Relaxed structures: ZrTiN2

One point defect at a time was put into ZrTiN2: N vacancy (next to 3 Ti and 3 Zr); Zr vacancy. The perfect cell has 32 atoms. Its lattice was held, and the atoms relaxed.

A neutral N vacancy (next to 3 Ti and 3 Zr) in ZrTiN2 (R-3m), 32-atom cell, relaxed in PBEsol (VASP):
{"group": "R3m", "cell": {"a": 6.206, "c": 30.411}, "sites": [["N", "3a", 0, 0, 0.2443], ["N", "3a", 0, 0, 0.5001], ["N", "3a", 0, 0, 0.9997], ["N", "9b", 0.0032, 0.5016, 0.4993], ["N", "9b", 0.1667, 0.3335, 0.3332], ["N", "9b", 0.167, 0.334, 0.0894], ["N", "9b", 0.1675, 0.335, 0.5776], ["Ti", "3a", 0, 0, 0.1279], ["Ti", "3a", 0, 0, 0.8717], ["Ti", "9b", 0.0034, 0.5017, 0.8717], ["Ti", "9b", 0.016, 0.508, 0.1295], ["Zr", "3a", 0, 0, 0.3779], ["Zr", "3a", 0, 0, 0.6219], ["Zr", "9b", 0.1671, 0.3342, 0.9557], ["Zr", "9b", 0.1691, 0.3381, 0.7105]]}

A neutral Zr vacancy in ZrTiN2 (R-3m), 32-atom cell, relaxed in PBEsol (VASP):
{"group": "R3m", "cell": {"a": 6.206, "c": 30.411}, "sites": [["N", "3a", 0, 0, 0.2555], ["N", "3a", 0, 0, 0.5006], ["N", "3a", 0, 0, 0.7447], ["N", "3a", 0, 0, 0.9997], ["N", "9b", 0.0018, 0.5009, 0.9999], ["N", "9b", 0.0075, 0.5038, 0.2563], ["N", "9b", 0.169, 0.338, 0.0781], ["N", "9b", 0.1723, 0.3447, 0.8319], ["Ti", "3a", 0, 0, 0.3717], ["Ti", "3a", 0, 0, 0.631], ["Ti", "9b", 0.0118, 0.5059, 0.6257], ["Ti", "9b", 0.1674, 0.3347, 0.7056], ["Zr", "3a", 0, 0, 0.1198], ["Zr", "9b", 0.1668, 0.3335, 0.2114], ["Zr", "9b", 0.1686, 0.3373, 0.4574]]}
